Relaxed structures: AlGa4NP4

Biaxial strain was applied to AlGa4NP4 in the (001) plane. Positive strain is tensile. Indices refer to the conventional cell of the ordered crystal (P1). On the tetragonal axes of the simpler crystal in which Ga and Al aren't told apart, (001) is of the type {110}. The atoms and the rest of the lattice relaxed, so that the only stress is the imposed one.

AlGa4NP4 (P1), -0.8% biaxial strain in the (001) plane, relaxed in HSE06 (VASP):
10
Lattice="-1.0705 2.3781 5.9001 -1.0569 2.3829 -5.9012 -4.2404 -4.7615 0.0137" pbc="T T T"
P -2.064 1.913 -3.585
Ga -1.097 1.15 -1.571
P -2.082 -0.943 -1.101
Ga -4.347 -0.724 -0.518
N -1.092 2.386 0.008
Al -2.885 2.76 0.522
P -4.279 0.952 1.117
Ga -4.376 -3.186 1.589
Ga -3.194 0.007 2.954
P -4.306 -1.936 3.592

AlGa4NP4 (P1), -0.8% biaxial strain in the (001) plane, relaxed in PBEsol (VASP):
10
Lattice="-1.0702 2.3724 5.8844 -1.0532 2.3762 -5.8845 -4.2316 -4.7487 0.0144" pbc="T T T"
P -2.062 1.91 -3.572
Ga -1.094 1.149 -1.569
P -2.079 -0.935 -1.099
Ga -4.337 -0.723 -0.518
N -1.083 2.378 0.007
Al -2.878 2.751 0.523
P -4.276 0.945 1.115
Ga -4.366 -3.177 1.587
Ga -3.191 0.008 2.949
P -4.298 -1.932 3.584

AlGa4NP4 (P1), -0.8% biaxial strain in the (001) plane, relaxed in r2SCAN (VASP):
10
Lattice="-1.0694 2.3765 5.8981 -1.0564 2.3816 -5.8994 -4.2403 -4.76 0.0136" pbc="T T T"
P -2.066 1.912 -3.582
Ga -1.096 1.145 -1.575
P -2.083 -0.944 -1.103
Ga -4.344 -0.72 -0.521
N -1.094 2.385 0.009
Al -2.886 2.759 0.523
P -4.276 0.949 1.118
Ga -4.372 -3.189 1.592
Ga -3.194 0.006 2.953
P -4.303 -1.935 3.59

AlGa4NP4 (P1), -1.6% biaxial strain in the (001) plane, relaxed in HSE06 (VASP):
10
Lattice="-1.0741 2.3534 5.9358 -1.0362 2.3693 -5.9369 -4.2062 -4.7231 0.0267" pbc="T T T"
P -2.038 1.896 -3.603
Ga -1.086 1.147 -1.579
P -2.06 -0.936 -1.105
Ga -4.311 -0.715 -0.512
N -1.082 2.365 0.007
Al -2.865 2.74 0.529
P -4.247 0.941 1.134
Ga -4.347 -3.159 1.61
Ga -3.176 0.006 2.978
P -4.277 -1.929 3.623

AlGa4NP4 (P1), -1.6% biaxial strain in the (001) plane, relaxed in PBEsol (VASP):
10
Lattice="-1.0739 2.3477 5.9214 -1.0324 2.3626 -5.9216 -4.1974 -4.7104 0.0276" pbc="T T T"
P -2.035 1.894 -3.59
Ga -1.082 1.146 -1.577
P -2.057 -0.929 -1.104
Ga -4.301 -0.714 -0.512
N -1.073 2.357 0.006
Al -2.858 2.731 0.53
P -4.243 0.934 1.133
Ga -4.338 -3.149 1.608
Ga -3.173 0.007 2.973
P -4.271 -1.925 3.616

AlGa4NP4 (P1), -1.6% biaxial strain in the (001) plane, relaxed in r2SCAN (VASP):
10
Lattice="-1.073 2.3519 5.9334 -1.0356 2.3678 -5.9347 -4.2061 -4.7216 0.0265" pbc="T T T"
P -2.041 1.895 -3.6
Ga -1.084 1.142 -1.584
P -2.06 -0.937 -1.107
Ga -4.306 -0.71 -0.513
N -1.083 2.364 0.008
Al -2.865 2.739 0.529
P -4.245 0.939 1.135
Ga -4.344 -3.163 1.614
Ga -3.177 0.005 2.977
P -4.274 -1.928 3.622

AlGa4NP4 (P1), -2.4% biaxial strain in the (001) plane, relaxed in HSE06 (VASP):
10
Lattice="-1.0768 2.329 5.9705 -1.0164 2.3553 -5.9718 -4.1719 -4.6847 0.038" pbc="T T T"
P -2.012 1.879 -3.62
Ga -1.075 1.144 -1.587
P -2.039 -0.93 -1.11
Ga -4.275 -0.706 -0.508
N -1.072 2.344 0.007
Al -2.845 2.719 0.536
P -4.215 0.93 1.149
Ga -4.318 -3.131 1.629
Ga -3.158 0.006 3.001
P -4.248 -1.921 3.653

AlGa4NP4 (P1), -2.4% biaxial strain in the (001) plane, relaxed in PBEsol (VASP):
10
Lattice="-1.0778 2.3228 5.9596 -1.0113 2.3492 -5.9599 -4.1632 -4.6721 0.0402" pbc="T T T"
P -2.008 1.877 -3.609
Ga -1.071 1.143 -1.585
P -2.035 -0.922 -1.11
Ga -4.264 -0.704 -0.507
N -1.063 2.336 0.006
Al -2.838 2.711 0.537
P -4.211 0.923 1.15
Ga -4.31 -3.122 1.63
Ga -3.155 0.006 2.998
P -4.243 -1.918 3.649

AlGa4NP4 (P1), -2.4% biaxial strain in the (001) plane, relaxed in r2SCAN (VASP):
10
Lattice="-1.0761 2.3274 5.9695 -1.0154 2.354 -5.9708 -4.1718 -4.6832 0.0382" pbc="T T T"
P -2.015 1.878 -3.619
Ga -1.073 1.139 -1.592
P -2.039 -0.93 -1.112
Ga -4.27 -0.701 -0.508
N -1.073 2.343 0.008
Al -2.845 2.718 0.536
P -4.213 0.928 1.15
Ga -4.314 -3.134 1.635
Ga -3.158 0.005 3.001
P -4.246 -1.92 3.653

AlGa4NP4 (P1), -2.4% biaxial strain in the (001) plane, other dimensions held, relaxed in HSE06 (VASP):
10
Lattice="-1.0412 2.3453 5.8664 -1.0519 2.339 -5.8673 -4.172 -4.6847 0.0002" pbc="T T T"
P -2.034 1.872 -3.566
Ga -1.086 1.138 -1.562
P -2.046 -0.93 -1.102
Ga -4.277 -0.711 -0.527
N -1.071 2.344 0.007
Al -2.841 2.718 0.518
P -4.21 0.934 1.104
Ga -4.306 -3.126 1.567
Ga -3.139 0.013 2.93
P -4.228 -1.91 3.561

AlGa4NP4 (P1), -2.4% biaxial strain in the (001) plane, other dimensions held, relaxed in PBEsol (VASP):
10
Lattice="-1.04 2.3401 5.8481 -1.0492 2.3319 -5.8481 -4.1633 -4.6721 0" pbc="T T T"
P -2.031 1.869 -3.552
Ga -1.082 1.137 -1.56
P -2.043 -0.923 -1.1
Ga -4.267 -0.709 -0.528
N -1.061 2.336 0.006
Al -2.833 2.708 0.518
P -4.207 0.928 1.101
Ga -4.297 -3.117 1.564
Ga -3.136 0.014 2.923
P -4.22 -1.905 3.551

AlGa4NP4 (P1), -2.4% biaxial strain in the (001) plane, other dimensions held, relaxed in r2SCAN (VASP):
10
Lattice="-1.0397 2.3437 5.8639 -1.0518 2.3376 -5.8652 -4.1719 -4.6832 -0.0002" pbc="T T T"
P -2.037 1.871 -3.563
Ga -1.085 1.133 -1.566
P -2.046 -0.931 -1.104
Ga -4.272 -0.706 -0.53
N -1.072 2.344 0.008
Al -2.841 2.717 0.519
P -4.208 0.932 1.104
Ga -4.302 -3.13 1.57
Ga -3.14 0.012 2.928
P -4.225 -1.908 3.559
